Monoclinic WMo2S4Te2 from first principles

The starting structure is that of MoS2 (R3m), with 1/3 of the Mo replaced by W and 1/3 of the S replaced by Te in one ordered arrangement.

How was it computed?
Structure relaxed by HSE06+D3 in the program VASP. Also run on that structure: the hybrid HISS+SOC (our DFT code). Relaxed separately: r2SCAN+D3(BJ) (our DFT code).

Computing times, on virtual CPUs of a shared AMD EPYC server
Method | k-points | One run
HSE06+D3 (VASP) | 4×4×4 | not given
r2SCAN+D3(BJ) (our DFT code) | 8×8×8 | 1.9 min on 2 CPUs
r2SCAN+rVV10 (VASP) | 8×8×8 | not given
HISS+SOC (our DFT code) | 5×5×5 | 4.4 min on 12 CPUs
One run is the wall time to compute the 9-atom cell from scratch, at fixed geometry with those k-points, plus any analysis of its bands, orbitals and charges, which differs between methods. Semilocal runs correct the energies, forces and stresses of HSE06+D3 (VASP) and HISS+SOC (our DFT code) for a coarse k-mesh, and a single run's time leaves them out.

The formation energy's elemental references include the S8 molecule. HSE06+D3 (VASP): In tests on layered crystals, this functional mostly had a layer's own lattice within 1%, but put the layers 2 to 3% too far apart. HISS is a doubly range-separated hybrid on PBE, with exact exchange only at middle range. The HSE06+D3 k-mesh is coarse, which can put its gap about 0.1 eV off.

Where are the atoms?
The crystal is monoclinic, Cm (No. 8), with a = 13.433 Å, b = 3.250 Å, c = 10.135 Å, β = 124.8°. Its sites are S 2a (0.0108, 0, 0.2354), 2a (0.8777, 0, 0.5426), 2a (0.3451, 0, 0.9170), 2a (0.5471, 0, 0.8622); Mo 2a (0.6677, 0, 0.3330), 2a (0.3317, 0, 0.6720); Te 2a (0.2460, 0, 0.1980), 2a (0.6424, 0, 0.5790); W 2a (0.0015, 0, 0.9948).

What does the calculation predict?
Property | HSE06+D3 | r2SCAN+D3(BJ) | HISS+SOC
Band gap (eV) | 1.34 | 0.87 | 1.34
Formation energy (eV/atom) | n/a | −0.766 | n/a
Volume per atom (Å³) | 20.18 | 20.47 | n/a
Harmonic-mean electron mass (m_e) | n/a | 0.625 | 0.514
Harmonic-mean hole mass (m_e) | n/a | 0.97 | 0.88

In HSE06+D3 the gap is indirect; the valence edge is mainly Mo d and W d.

What is known of its stability?
At 0 K, rVV10 in our DFT code finds no imaginary vibration at the zone centre.